Relaxed structures: Ba2Zn2PBiO

In Ba2Zn2PBiO, every Zn atom was replaced by Mg, Cu or Hg. Each began in the structure of Ba2Zn2PBiO, and the atoms and the lattice relaxed within its symmetry.

Ba2Zn2PBiO (Cm), relaxed in r2SCAN (VASP):
{"group": "Cm", "cell": {"a": 12.515, "b": 4.227, "c": 7.694, "beta": 122.68}, "sites": [["Ba", "2a", 0.4095, 0.5, 0.4248], ["Ba", "2a", 0.4929, 0.5, 0.9762], ["Bi", "2a", 0.1372, 0.5, 0.4228], ["O", "2a", 0.4584, 0, 0.7253], ["P", "2a", 0.2559, 0, 0.9675], ["Zn", "2a", 0.1467, 0.5, 0.8155], ["Zn", "2a", 0.2711, 0, 0.6568]]}

Ba2Zn2PBiO (Cm), relaxed in PBEsol (GPAW):
{"group": "Cm", "cell": {"a": 12.409, "b": 4.194, "c": 7.617, "beta": 122.93}, "sites": [["Ba", "2a", 0.0067, 0, 0.0243], ["Ba", "2a", 0.0918, 0, 0.5767], ["Bi", "2a", 0.3648, 0, 0.579], ["O", "2a", 0.0422, 0.5, 0.2774], ["P", "2a", 0.2414, 0.5, 0.0271], ["Zn", "2a", 0.2288, 0.5, 0.3418], ["Zn", "2a", 0.3525, 0, 0.1849]]}

Ba2Mg2PBiO (Cm), relaxed in PBEsol (GPAW):
{"group": "Cm", "cell": {"a": 12.445, "b": 4.385, "c": 7.727, "beta": 122.25}, "sites": [["Ba", "2a", 0.1023, 0, 0.6117], ["Ba", "2a", 0.4999, 0.5, 0.0118], ["Bi", "2a", 0.3673, 0, 0.5835], ["Mg", "2a", 0.2192, 0.5, 0.3367], ["Mg", "2a", 0.3622, 0, 0.1955], ["O", "2a", 0.039, 0.5, 0.2581], ["P", "2a", 0.2384, 0.5, 0.0137]]}

Ba2Cu2PBiO (Cm), relaxed in PBEsol (GPAW):
{"group": "Cm", "cell": {"a": 12.966, "b": 3.976, "c": 7.657, "beta": 124.14}, "sites": [["Ba", "2a", 0.0044, 0, 0.9519], ["Ba", "2a", 0.3771, 0.5, 0.4134], ["Bi", "2a", 0.1065, 0.5, 0.4203], ["Cu", "2a", 0.2191, 0.5, 0.8416], ["Cu", "2a", 0.2637, 0, 0.68], ["O", "2a", 0.4178, 0, 0.6819], ["P", "2a", 0.2835, 0, 0.9998]]}

Ba2Hg2PBiO (Cm), relaxed in PBEsol (GPAW) (doubtful: the cells may differ in a second way, such as a distortion that only some of them made, so their differences needn't come from the stated change):
{"group": "Cm", "cell": {"a": 12.889, "b": 4.464, "c": 7.335, "beta": 107.83}, "sites": [["Ba", "2a", 0.1472, 0, 0.034], ["Ba", "2a", 0.2537, 0.5, 0.5306], ["Bi", "2a", 0.0078, 0.5, 0.6578], ["Hg", "2a", 0.3979, 0, 0.9446], ["Hg", "2a", 0.4971, 0.5, 0.3992], ["O", "2a", 0.1758, 0, 0.3725], ["P", "2a", 0.3486, 0.5, 0.0724]]}
